Relaxed structures: TaIr3

In TaIr3 at 2 GPa, every Ta atom was replaced by Ti, Nb or Hf. Each began in the structure of TaIr3, and the atoms and the lattice relaxed at 2 GPa within its symmetry.

TaIr3 (Pm-3m), at 2 GPa, relaxed in LDA (VASP):
{"group": "Pm-3m", "cell": {"a": 3.866}, "sites": [["Ir", "3c", 0, 0.5, 0.5], ["Ta", "1a", 0, 0, 0]]}

TaIr3 (Pm-3m), at 2 GPa, relaxed in TM (VASP):
{"group": "Pm-3m", "cell": {"a": 3.882}, "sites": [["Ir", "3c", 0, 0.5, 0.5], ["Ta", "1a", 0, 0, 0]]}

TaIr3 (Pm-3m), at 2 GPa, relaxed in rSCAN (VASP):
{"group": "Pm-3m", "cell": {"a": 3.898}, "sites": [["Ir", "3c", 0, 0.5, 0.5], ["Ta", "1a", 0, 0, 0]]}

TaIr3 (Pm-3m), at 2 GPa, relaxed in HSE12 (our DFT code):
{"group": "Pm-3m", "cell": {"a": 3.872}, "sites": [["Ir", "3c", 0, 0.5, 0.5], ["Ta", "1a", 0, 0, 0]]}

TaIr3 (Pm-3m), at 2 GPa, relaxed in vdW-DF-cx (SIESTA):
{"group": "Pm-3m", "cell": {"a": 3.886}, "sites": [["Ir", "3c", 0, 0.5, 0.5], ["Ta", "1a", 0, 0, 0]]}

TiIr3 (Pm-3m), at 2 GPa, relaxed in TM (VASP):
{"group": "Pm-3m", "cell": {"a": 3.834}, "sites": [["Ir", "3c", 0, 0.5, 0.5], ["Ti", "1a", 0, 0, 0]]}

TiIr3 (Pm-3m), at 2 GPa, relaxed in rSCAN (VASP):
{"group": "Pm-3m", "cell": {"a": 3.849}, "sites": [["Ir", "3c", 0, 0.5, 0.5], ["Ti", "1a", 0, 0, 0]]}

TiIr3 (Pm-3m), at 2 GPa, relaxed in HSE12 (our DFT code):
{"group": "Pm-3m", "cell": {"a": 3.822}, "sites": [["Ir", "3c", 0, 0.5, 0.5], ["Ti", "1a", 0, 0, 0]]}

NbIr3 (Pm-3m), at 2 GPa, relaxed in r2SCAN (our DFT code):
{"group": "Pm-3m", "cell": {"a": 3.892}, "sites": [["Ir", "3c", 0, 0.5, 0.5], ["Nb", "1a", 0, 0, 0]]}

NbIr3 (Pm-3m), at 2 GPa, relaxed in PBEsol (GPAW):
{"group": "Pm-3m", "cell": {"a": 3.871}, "sites": [["Ir", "3c", 0, 0.5, 0.5], ["Nb", "1a", 0, 0, 0]]}

NbIr3 (Pm-3m), at 2 GPa, relaxed in TM (VASP):
{"group": "Pm-3m", "cell": {"a": 3.88}, "sites": [["Ir", "3c", 0, 0.5, 0.5], ["Nb", "1a", 0, 0, 0]]}

NbIr3 (Pm-3m), at 2 GPa, relaxed in rSCAN (VASP):
{"group": "Pm-3m", "cell": {"a": 3.896}, "sites": [["Ir", "3c", 0, 0.5, 0.5], ["Nb", "1a", 0, 0, 0]]}

NbIr3 (Pm-3m), at 2 GPa, relaxed in HSE06 (our DFT code):
{"group": "Pm-3m", "cell": {"a": 3.873}, "sites": [["Ir", "3c", 0, 0.5, 0.5], ["Nb", "1a", 0, 0, 0]]}

NbIr3 (Pm-3m), at 2 GPa, relaxed in HSE12 (our DFT code):
{"group": "Pm-3m", "cell": {"a": 3.868}, "sites": [["Ir", "3c", 0, 0.5, 0.5], ["Nb", "1a", 0, 0, 0]]}

HfIr3 (Pm-3m), at 2 GPa, relaxed in TM (VASP):
{"group": "Pm-3m", "cell": {"a": 3.916}, "sites": [["Hf", "1a", 0, 0, 0], ["Ir", "3c", 0, 0.5, 0.5]]}

HfIr3 (Pm-3m), at 2 GPa, relaxed in rSCAN (VASP):
{"group": "Pm-3m", "cell": {"a": 3.934}, "sites": [["Hf", "1a", 0, 0, 0], ["Ir", "3c", 0, 0.5, 0.5]]}

HfIr3 (Pm-3m), at 2 GPa, relaxed in HSE12 (our DFT code):
{"group": "Pm-3m", "cell": {"a": 3.918}, "sites": [["Hf", "1a", 0, 0, 0], ["Ir", "3c", 0, 0.5, 0.5]]}

HfIr3 (Pm-3m), at 2 GPa, relaxed in vdW-DF-cx (SIESTA):
{"group": "Pm-3m", "cell": {"a": 3.927}, "sites": [["Hf", "1a", 0, 0, 0], ["Ir", "3c", 0, 0.5, 0.5]]}
